Relaxed structures: MnSe

A uniaxial stress strained MnSe along [010]. Positive strain is tensile. The atoms and the rest of the lattice relaxed, so that the only stress is the imposed one.

MnSe (Cmc21), -2% uniaxial strain along [010], spin-polarized, relaxed in PBEsol (GPAW):
{"group": "Cmc2_1", "cell": {"a": 4.084, "b": 6.685, "c": 6.723}, "sites": [["Mn", "4a", 0, 0.3325, 0.9954], ["Se", "4a", 0, 0.326, 0.6286]]}

MnSe (Cmc21), -1% uniaxial strain along [010], spin-polarized, relaxed in PBEsol (GPAW):
{"group": "Cmc2_1", "cell": {"a": 4.07, "b": 6.753, "c": 6.702}, "sites": [["Mn", "4a", 0, 0.3318, 0.9961], ["Se", "4a", 0, 0.329, 0.6279]]}

MnSe (Cmc21), +1% uniaxial strain along [010], spin-polarized, relaxed in PBEsol (GPAW):
{"group": "Cmc2_1", "cell": {"a": 4.042, "b": 6.89, "c": 6.656}, "sites": [["Mn", "4a", 0, 0.3306, 0.9975], ["Se", "4a", 0, 0.3345, 0.6265]]}

MnSe (Cmc21), +2% uniaxial strain along [010], spin-polarized, relaxed in PBEsol (GPAW):
{"group": "Cmc2_1", "cell": {"a": 4.027, "b": 6.958, "c": 6.632}, "sites": [["Mn", "4a", 0, 0.33, 0.9982], ["Se", "4a", 0, 0.3372, 0.6258]]}

MnSe (Cmc21), +2% uniaxial strain along [010], other dimensions held, spin-polarized, relaxed in PBEsol (GPAW):
{"group": "Cmc2_1", "cell": {"a": 4.056, "b": 6.958, "c": 6.68}, "sites": [["Mn", "4a", 0, 0.331, 0.9978], ["Se", "4a", 0, 0.3352, 0.6262]]}
